Relaxed structures: Sr2PtTeO6

In Sr2PtTeO6, every Te atom was replaced by S or Se. Each began in the structure of Sr2PtTeO6, and the atoms and the lattice relaxed within its symmetry.

Sr2PtSeO6 (I4/m), held on the lattice of Sr2PtTeO6, relaxed in PBE (VASP):
{"group": "I4/m", "cell": {"a": 5.76, "c": 8.371}, "sites": [["O", "4e", 0, 0, 0.254], ["O", "8h", 0.1954, 0.6998, 0.5], ["Pt", "2a", 0, 0, 0], ["Se", "2b", 0, 0, 0.5], ["Sr", "4d", 0, 0.5, 0.25]]}
